Relaxed structures: TaNi2P2

In TaNi2P2, every Ni atom was replaced by Fe or Ru. Each began in the structure of TaNi2P2, and the atoms and the lattice relaxed within its symmetry.

TaNi2P2 (P-3m1), relaxed in PBEsol (VASP):
{"group": "P-3m1", "cell": {"a": 3.655, "c": 5.723}, "sites": [["Ni", "2d", "1/3", "2/3", 0.3454], ["P", "2d", "1/3", "2/3", 0.7389], ["Ta", "1a", 0, 0, 0]]}

TaNi2P2 (P-3m1), relaxed in optPBE-vdW (VASP):
{"group": "P-3m1", "cell": {"a": 3.715, "c": 5.806}, "sites": [["Ni", "2d", "1/3", "2/3", 0.3441], ["P", "2d", "1/3", "2/3", 0.7406], ["Ta", "1a", 0, 0, 0]]}

TaFe2P2 (P-3m1), relaxed in PBEsol (VASP):
{"group": "P-3m1", "cell": {"a": 3.58, "c": 5.829}, "sites": [["Fe", "2d", "1/3", "2/3", 0.3546], ["P", "2d", "1/3", "2/3", 0.7333], ["Ta", "1a", 0, 0, 0]]}

TaFe2P2 (P-3m1), relaxed in optPBE-vdW (VASP):
{"group": "P-3m1", "cell": {"a": 3.631, "c": 5.908}, "sites": [["Fe", "2d", "1/3", "2/3", 0.3544], ["P", "2d", "1/3", "2/3", 0.7343], ["Ta", "1a", 0, 0, 0]]}

TaRu2P2 (P-3m1), relaxed in PBEsol (VASP):
{"group": "P-3m1", "cell": {"a": 3.757, "c": 5.981}, "sites": [["P", "2d", "1/3", "2/3", 0.7509], ["Ru", "2d", "1/3", "2/3", 0.3468], ["Ta", "1a", 0, 0, 0]]}

TaRu2P2 (P-3m1), relaxed in optPBE-vdW (VASP):
{"group": "P-3m1", "cell": {"a": 3.802, "c": 6.078}, "sites": [["P", "2d", "1/3", "2/3", 0.752], ["Ru", "2d", "1/3", "2/3", 0.3461], ["Ta", "1a", 0, 0, 0]]}

TaRu2P2 (P-3m1), held on the lattice of TaNi2P2, relaxed in r2SCAN (VASP):
{"group": "P-3m1", "cell": {"a": 3.665, "c": 5.755}, "sites": [["P", "2d", "1/3", "2/3", 0.7557], ["Ru", "2d", "1/3", "2/3", 0.3468], ["Ta", "1a", 0, 0, 0]]}

TaRu2P2 (P-3m1), held on the lattice of TaNi2P2, relaxed in PBEsol (VASP):
{"group": "P-3m1", "cell": {"a": 3.655, "c": 5.723}, "sites": [["P", "2d", "1/3", "2/3", 0.7568], ["Ru", "2d", "1/3", "2/3", 0.3471], ["Ta", "1a", 0, 0, 0]]}

TaRu2P2 (P-3m1), held on the lattice of TaNi2P2, relaxed in optPBE-vdW (VASP):
{"group": "P-3m1", "cell": {"a": 3.715, "c": 5.806}, "sites": [["P", "2d", "1/3", "2/3", 0.7565], ["Ru", "2d", "1/3", "2/3", 0.3463], ["Ta", "1a", 0, 0, 0]]}
